Relaxed structures: Rh3Sn

In Rh3Sn, one Sn atom in 8 was replaced by Zn, In or Sb. All runs used one cell of 32 atoms, in which the atoms and the lattice relaxed.

Rh3Sn (Pm-3m), relaxed in r2SCAN+SOC:
{"group": "Pm-3m", "cell": {"a": 3.924}, "sites": [["Rh", "3c", 0, 0.5, 0.5], ["Sn", "1a", 0, 0, 0]]}

Rh3Sn (Pm-3m), relaxed in HSE06:
{"group": "Pm-3m", "cell": {"a": 3.907}, "sites": [["Rh", "3c", 0, 0.5, 0.5], ["Sn", "1a", 0, 0, 0]]}

Zn substituting for Sn in Rh3Sn (Pm-3m), 1 in 8, relaxed in r2SCAN:
{"group": "Pm-3m", "cell": {"a": 7.817}, "sites": [["Rh", "12i", 0, 0.2467, 0.2467], ["Rh", "12j", 0.2491, 0.2491, 0.5], ["Sn", "1b", 0.5, 0.5, 0.5], ["Sn", "3c", 0, 0.5, 0.5], ["Sn", "3d", 0, 0, 0.5], ["Zn", "1a", 0, 0, 0]]}

Zn substituting for Sn in Rh3Sn (Pm-3m), 1 in 8, relaxed in PBEsol:
{"group": "Pm-3m", "cell": {"a": 7.78}, "sites": [["Rh", "12i", 0, 0.2466, 0.2466], ["Rh", "12j", 0.2491, 0.2491, 0.5], ["Sn", "1b", 0.5, 0.5, 0.5], ["Sn", "3c", 0, 0.5, 0.5], ["Sn", "3d", 0, 0, 0.5], ["Zn", "1a", 0, 0, 0]]}

Zn substituting for Sn in Rh3Sn (Pm-3m), 1 in 8, relaxed in r2SCAN+SOC:
{"group": "Pm-3m", "cell": {"a": 7.818}, "sites": [["Rh", "12i", 0, 0.2468, 0.2468], ["Rh", "12j", 0.249, 0.249, 0.5], ["Sn", "1b", 0.5, 0.5, 0.5], ["Sn", "3c", 0, 0.5, 0.5], ["Sn", "3d", 0, 0, 0.5], ["Zn", "1a", 0, 0, 0]]}

Zn substituting for Sn in Rh3Sn (Pm-3m), 1 in 8, relaxed in HSE06:
{"group": "Pm-3m", "cell": {"a": 7.784}, "sites": [["Rh", "12i", 0, 0.2476, 0.2476], ["Rh", "12j", 0.2492, 0.2492, 0.5], ["Sn", "1b", 0.5, 0.5, 0.5], ["Sn", "3c", 0, 0.5, 0.5], ["Sn", "3d", 0, 0, 0.5], ["Zn", "1a", 0, 0, 0]]}

In substituting for Sn in Rh3Sn (Pm-3m), 1 in 8, relaxed in r2SCAN:
{"group": "Pm-3m", "cell": {"a": 7.847}, "sites": [["In", "1a", 0, 0, 0], ["Rh", "12i", 0, 0.251, 0.251], ["Rh", "12j", 0.25, 0.25, 0.5], ["Sn", "1b", 0.5, 0.5, 0.5], ["Sn", "3c", 0, 0.5, 0.5], ["Sn", "3d", 0, 0, 0.5]]}

In substituting for Sn in Rh3Sn (Pm-3m), 1 in 8, relaxed in PBEsol:
{"group": "Pm-3m", "cell": {"a": 7.809}, "sites": [["In", "1a", 0, 0, 0], ["Rh", "12i", 0, 0.2509, 0.2509], ["Rh", "12j", 0.2501, 0.2501, 0.5], ["Sn", "1b", 0.5, 0.5, 0.5], ["Sn", "3c", 0, 0.5, 0.5], ["Sn", "3d", 0, 0, 0.5]]}

In substituting for Sn in Rh3Sn (Pm-3m), 1 in 8, relaxed in r2SCAN+SOC:
{"group": "Pm-3m", "cell": {"a": 7.848}, "sites": [["In", "1a", 0, 0, 0], ["Rh", "12i", 0, 0.251, 0.251], ["Rh", "12j", 0.2501, 0.2501, 0.5], ["Sn", "1b", 0.5, 0.5, 0.5], ["Sn", "3c", 0, 0.5, 0.5], ["Sn", "3d", 0, 0, 0.5]]}

In substituting for Sn in Rh3Sn (Pm-3m), 1 in 8, relaxed in HSE06:
{"group": "Pm-3m", "cell": {"a": 7.813}, "sites": [["In", "1a", 0, 0, 0], ["Rh", "12i", 0, 0.2511, 0.2511], ["Rh", "12j", 0.2501, 0.2501, 0.5], ["Sn", "1b", 0.5, 0.5, 0.5], ["Sn", "3c", 0, 0.5, 0.5], ["Sn", "3d", 0, 0, 0.5]]}

Sb substituting for Sn in Rh3Sn (Pm-3m), 1 in 8, relaxed in r2SCAN:
{"group": "Pm-3m", "cell": {"a": 7.848}, "sites": [["Rh", "12i", 0, 0.2495, 0.2495], ["Rh", "12j", 0.2499, 0.2499, 0.5], ["Sb", "1a", 0, 0, 0], ["Sn", "1b", 0.5, 0.5, 0.5], ["Sn", "3c", 0, 0.5, 0.5], ["Sn", "3d", 0, 0, 0.5]]}

Sb substituting for Sn in Rh3Sn (Pm-3m), 1 in 8, relaxed in PBEsol:
{"group": "Pm-3m", "cell": {"a": 7.81}, "sites": [["Rh", "12i", 0, 0.2495, 0.2495], ["Rh", "12j", 0.2499, 0.2499, 0.5], ["Sb", "1a", 0, 0, 0], ["Sn", "1b", 0.5, 0.5, 0.5], ["Sn", "3c", 0, 0.5, 0.5], ["Sn", "3d", 0, 0, 0.5]]}

Sb substituting for Sn in Rh3Sn (Pm-3m), 1 in 8, relaxed in r2SCAN+SOC:
{"group": "Pm-3m", "cell": {"a": 7.849}, "sites": [["Rh", "12i", 0, 0.2496, 0.2496], ["Rh", "12j", 0.2499, 0.2499, 0.5], ["Sb", "1a", 0, 0, 0], ["Sn", "1b", 0.5, 0.5, 0.5], ["Sn", "3c", 0, 0.5, 0.5], ["Sn", "3d", 0, 0, 0.5]]}

Sb substituting for Sn in Rh3Sn (Pm-3m), 1 in 8, relaxed in HSE06:
{"group": "Pm-3m", "cell": {"a": 7.813}, "sites": [["Rh", "12i", 0, 0.2493, 0.2493], ["Rh", "12j", 0.2498, 0.2498, 0.5], ["Sb", "1a", 0, 0, 0], ["Sn", "1b", 0.5, 0.5, 0.5], ["Sn", "3c", 0, 0.5, 0.5], ["Sn", "3d", 0, 0, 0.5]]}
